Relaxed structures: Ag2GaBO4

In Ag2GaBO4, a fraction x of the Ag atoms was replaced by Cu. Every composition used one cell of 8 atoms with 2 of these sites, and the atoms and the lattice relaxed.

Ag2GaBO4 (I-4), relaxed in HISS:
{"group": "I-4", "cell": {"a": 4.871, "c": 7.514}, "sites": [["Ag", "2a", 0, 0, 0], ["Ag", "2d", 0, 0.5, 0.75], ["B", "2c", 0, 0.5, 0.25], ["Ga", "2b", 0, 0, 0.5], ["O", "8g", 0.1261, 0.2833, 0.3613]]}

CuAgGaBO4 (I-4), relaxed in HSE06:
{"group": "I-4", "cell": {"a": 4.766, "c": 7.387}, "sites": [["Ag", "2d", 0, 0.5, 0.75], ["B", "2c", 0, 0.5, 0.25], ["Cu", "2a", 0, 0, 0], ["Ga", "2b", 0, 0, 0.5], ["O", "8g", 0.1484, 0.2966, 0.3676]]}

CuAgGaBO4 (I-4), relaxed in HISS:
{"group": "I-4", "cell": {"a": 4.74, "c": 7.372}, "sites": [["Ag", "2d", 0, 0.5, 0.75], ["B", "2c", 0, 0.5, 0.25], ["Cu", "2a", 0, 0, 0], ["Ga", "2b", 0, 0, 0.5], ["O", "8g", 0.1477, 0.2953, 0.3675]]}

Cu2GaBO4 (I-4), relaxed in PBEsol:
{"group": "I-4", "cell": {"a": 4.418, "c": 7.924}, "sites": [["B", "2c", 0, 0.5, 0.25], ["Cu", "2a", 0, 0, 0], ["Cu", "2d", 0, 0.5, 0.75], ["Ga", "2b", 0, 0, 0.5], ["O", "8g", 0.1743, 0.2875, 0.3574]]}

Cu2GaBO4 (I-4), relaxed in HSE06:
{"group": "I-4", "cell": {"a": 4.488, "c": 7.81}, "sites": [["B", "2c", 0, 0.5, 0.25], ["Cu", "2a", 0, 0, 0], ["Cu", "2d", 0, 0.5, 0.75], ["Ga", "2b", 0, 0, 0.5], ["O", "8g", 0.1661, 0.2864, 0.3585]]}
